Relaxed structures: CaRh2GaSi

In CaRh2GaSi, one Ga atom in 5 was replaced by Al, In or Sn. All runs used one cell of 25 atoms, in which the atoms and the lattice relaxed.

CaRh2GaSi (I4mm), relaxed in BEEF-vdW (VASP):
{"group": "I4mm", "cell": {"a": 4.206, "c": 10.147}, "sites": [["Ca", "2a", 0, 0, 0.999], ["Ga", "2a", 0, 0, 0.6226], ["Rh", "4b", 0, 0.5, 0.2586], ["Si", "2a", 0, 0, 0.366]]}

Al substituting for Ga in CaRh2GaSi (I4mm), 1 in 5, relaxed in r2SCAN (our DFT code):
{"group": "I4", "cell": {"a": 9.297, "c": 10.059}, "sites": [["Al", "2a", 0, 0, 0.5673], ["Ca", "2a", 0, 0, 0.2022], ["Ca", "8c", 0.1, 0.699, 0.7003], ["Ga", "8c", 0.0998, 0.7008, 0.0765], ["Rh", "4b", 0, 0.5, 0.4431], ["Rh", "8c", 0.0997, 0.1995, 0.9422], ["Rh", "8c", 0.1005, 0.201, 0.4426], ["Si", "2a", 0, 0, 0.8318], ["Si", "8c", 0.1002, 0.6997, 0.3355]]}

Al substituting for Ga in CaRh2GaSi (I4mm), 1 in 5, relaxed in PBEsol (our DFT code):
{"group": "I4", "cell": {"a": 9.23, "c": 10.029}, "sites": [["Al", "2a", 0, 0, 0.569], ["Ca", "2a", 0, 0, 0.2022], ["Ca", "8c", 0.1, 0.699, 0.7003], ["Ga", "8c", 0.0998, 0.7008, 0.078], ["Rh", "4b", 0, 0.5, 0.4431], ["Rh", "8c", 0.0997, 0.1995, 0.9422], ["Rh", "8c", 0.1006, 0.2012, 0.4424], ["Si", "2a", 0, 0, 0.8306], ["Si", "8c", 0.1002, 0.6996, 0.334]]}

Al substituting for Ga in CaRh2GaSi (I4mm), 1 in 5, relaxed in BEEF-vdW (VASP):
{"group": "I4", "cell": {"a": 9.411, "c": 10.127}, "sites": [["Al", "2a", 0, 0, 0.5692], ["Ca", "2a", 0, 0, 0.2032], ["Ca", "8c", 0.0998, 0.6996, 0.7008], ["Ga", "8c", 0.0995, 0.7011, 0.0781], ["Rh", "4b", 0, 0.5, 0.4424], ["Rh", "8c", 0.0997, 0.1992, 0.9409], ["Rh", "8c", 0.1003, 0.2007, 0.4425], ["Si", "2a", 0, 0, 0.829], ["Si", "8c", 0.1001, 0.6999, 0.3351]]}

Al substituting for Ga in CaRh2GaSi (I4mm), 1 in 5, relaxed in r2SCAN+D3(BJ) (our DFT code):
{"group": "I4", "cell": {"a": 9.251, "c": 9.982}, "sites": [["Al", "2a", 0, 0, 0.5682], ["Ca", "2a", 0, 0, 0.2019], ["Ca", "8c", 0.1, 0.699, 0.7], ["Ga", "8c", 0.0997, 0.7008, 0.0776], ["Rh", "4b", 0, 0.5, 0.4432], ["Rh", "8c", 0.0997, 0.1995, 0.9423], ["Rh", "8c", 0.1005, 0.201, 0.4427], ["Si", "2a", 0, 0, 0.8308], ["Si", "8c", 0.1002, 0.6996, 0.3346]]}

Al substituting for Ga in CaRh2GaSi (I4mm), 1 in 5, relaxed in HSE06 (our DFT code):
{"group": "I4", "cell": {"a": 9.323, "c": 9.999}, "sites": [["Al", "2a", 0, 0, 0.5657], ["Ca", "2a", 0, 0, 0.202], ["Ca", "8c", 0.0999, 0.6994, 0.7004], ["Ga", "8c", 0.0997, 0.7009, 0.0746], ["Rh", "4b", 0, 0.5, 0.4426], ["Rh", "8c", 0.0998, 0.1995, 0.9414], ["Rh", "8c", 0.1003, 0.2006, 0.4422], ["Si", "2a", 0, 0, 0.8343], ["Si", "8c", 0.1001, 0.6997, 0.3386]]}

In substituting for Ga in CaRh2GaSi (I4mm), 1 in 5, relaxed in r2SCAN (our DFT code):
{"group": "I4", "cell": {"a": 9.326, "c": 10.176}, "sites": [["Ca", "2a", 0, 0, 0.1993], ["Ca", "8c", 0.1014, 0.6948, 0.7021], ["Ga", "8c", 0.1016, 0.6982, 0.0746], ["In", "2a", 0, 0, 0.5863], ["Rh", "4b", 0, 0.5, 0.4408], ["Rh", "8c", 0.1002, 0.2021, 0.9448], ["Rh", "8c", 0.1022, 0.2036, 0.4357], ["Si", "2a", 0, 0, 0.8488], ["Si", "8c", 0.1003, 0.6989, 0.3329]]}

In substituting for Ga in CaRh2GaSi (I4mm), 1 in 5, relaxed in PBEsol (our DFT code):
{"group": "I4", "cell": {"a": 9.257, "c": 10.146}, "sites": [["Ca", "2a", 0, 0, 0.199], ["Ca", "8c", 0.1014, 0.695, 0.7022], ["Ga", "8c", 0.1019, 0.698, 0.0761], ["In", "2a", 0, 0, 0.588], ["Rh", "4b", 0, 0.5, 0.4408], ["Rh", "8c", 0.1003, 0.2024, 0.9449], ["Rh", "8c", 0.102, 0.2032, 0.4355], ["Si", "2a", 0, 0, 0.848], ["Si", "8c", 0.1004, 0.6988, 0.3312]]}

In substituting for Ga in CaRh2GaSi (I4mm), 1 in 5, relaxed in BEEF-vdW (VASP):
{"group": "I4", "cell": {"a": 9.448, "c": 10.257}, "sites": [["Ca", "2a", 0, 0, 0.1998], ["Ca", "8c", 0.1014, 0.6945, 0.7031], ["Ga", "8c", 0.102, 0.698, 0.0762], ["In", "2a", 0, 0, 0.5877], ["Rh", "4b", 0, 0.5, 0.44], ["Rh", "8c", 0.1002, 0.2024, 0.9443], ["Rh", "8c", 0.1021, 0.2035, 0.4343], ["Si", "2a", 0, 0, 0.8497], ["Si", "8c", 0.1004, 0.6988, 0.3318]]}

In substituting for Ga in CaRh2GaSi (I4mm), 1 in 5, relaxed in r2SCAN+D3(BJ) (our DFT code):
{"group": "I4", "cell": {"a": 9.28, "c": 10.099}, "sites": [["Ca", "2a", 0, 0, 0.1988], ["Ca", "8c", 0.1014, 0.695, 0.7017], ["Ga", "8c", 0.1018, 0.6981, 0.0757], ["In", "2a", 0, 0, 0.5872], ["Rh", "4b", 0, 0.5, 0.4409], ["Rh", "8c", 0.1002, 0.2023, 0.9451], ["Rh", "8c", 0.1021, 0.2035, 0.4356], ["Si", "2a", 0, 0, 0.8486], ["Si", "8c", 0.1004, 0.6988, 0.3318]]}

In substituting for Ga in CaRh2GaSi (I4mm), 1 in 5, relaxed in HSE06 (our DFT code):
{"group": "I4", "cell": {"a": 9.359, "c": 10.108}, "sites": [["Ca", "2a", 0, 0, 0.1995], ["Ca", "8c", 0.1014, 0.6947, 0.7021], ["Ga", "8c", 0.1017, 0.6982, 0.0724], ["In", "2a", 0, 0, 0.5859], ["Rh", "4b", 0, 0.5, 0.4401], ["Rh", "8c", 0.1001, 0.202, 0.9438], ["Rh", "8c", 0.102, 0.2031, 0.4352], ["Si", "2a", 0, 0, 0.8518], ["Si", "8c", 0.1001, 0.6991, 0.336]]}

Sn substituting for Ga in CaRh2GaSi (I4mm), 1 in 5, relaxed in r2SCAN (our DFT code):
{"group": "I4", "cell": {"a": 9.305, "c": 10.217}, "sites": [["Ca", "2a", 0, 0, 0.1978], ["Ca", "8c", 0.1018, 0.6945, 0.7025], ["Ga", "8c", 0.1009, 0.6983, 0.0746], ["Rh", "4b", 0, 0.5, 0.4407], ["Rh", "8c", 0.1008, 0.2019, 0.9442], ["Rh", "8c", 0.1012, 0.2022, 0.4374], ["Si", "2a", 0, 0, 0.8481], ["Si", "8c", 0.1005, 0.6991, 0.3321], ["Sn", "2a", 0, 0, 0.5853]]}

Sn substituting for Ga in CaRh2GaSi (I4mm), 1 in 5, relaxed in PBEsol (our DFT code):
{"group": "I4", "cell": {"a": 9.238, "c": 10.181}, "sites": [["Ca", "2a", 0, 0, 0.1979], ["Ca", "8c", 0.1016, 0.6946, 0.7025], ["Ga", "8c", 0.101, 0.6983, 0.0763], ["Rh", "4b", 0, 0.5, 0.4407], ["Rh", "8c", 0.1009, 0.2021, 0.9443], ["Rh", "8c", 0.1012, 0.2023, 0.4372], ["Si", "2a", 0, 0, 0.8471], ["Si", "8c", 0.1005, 0.6989, 0.3305], ["Sn", "2a", 0, 0, 0.5862]]}

Sn substituting for Ga in CaRh2GaSi (I4mm), 1 in 5, relaxed in BEEF-vdW (VASP):
{"group": "I4", "cell": {"a": 9.422, "c": 10.298}, "sites": [["Ca", "2a", 0, 0, 0.1986], ["Ca", "8c", 0.1017, 0.6944, 0.7034], ["Ga", "8c", 0.1012, 0.6982, 0.0763], ["Rh", "4b", 0, 0.5, 0.4398], ["Rh", "8c", 0.1009, 0.2022, 0.9436], ["Rh", "8c", 0.1011, 0.2021, 0.4363], ["Si", "2a", 0, 0, 0.8484], ["Si", "8c", 0.1005, 0.699, 0.3311], ["Sn", "2a", 0, 0, 0.5864]]}

Sn substituting for Ga in CaRh2GaSi (I4mm), 1 in 5, relaxed in r2SCAN+D3(BJ) (our DFT code):
{"group": "I4", "cell": {"a": 9.259, "c": 10.137}, "sites": [["Ca", "2a", 0, 0, 0.1977], ["Ca", "8c", 0.1017, 0.6946, 0.7022], ["Ga", "8c", 0.101, 0.6983, 0.0758], ["Rh", "4b", 0, 0.5, 0.4408], ["Rh", "8c", 0.1009, 0.202, 0.9444], ["Rh", "8c", 0.1012, 0.2023, 0.4374], ["Si", "2a", 0, 0, 0.8478], ["Si", "8c", 0.1005, 0.699, 0.3311], ["Sn", "2a", 0, 0, 0.586]]}

Sn substituting for Ga in CaRh2GaSi (I4mm), 1 in 5, relaxed in HSE06 (our DFT code):
{"group": "I4", "cell": {"a": 9.332, "c": 10.148}, "sites": [["Ca", "2a", 0, 0, 0.198], ["Ca", "8c", 0.1018, 0.6945, 0.7027], ["Ga", "8c", 0.101, 0.6983, 0.0726], ["Rh", "4b", 0, 0.5, 0.4399], ["Rh", "8c", 0.1007, 0.2018, 0.9432], ["Rh", "8c", 0.1009, 0.2015, 0.4373], ["Si", "2a", 0, 0, 0.8501], ["Si", "8c", 0.1003, 0.6992, 0.335], ["Sn", "2a", 0, 0, 0.585]]}
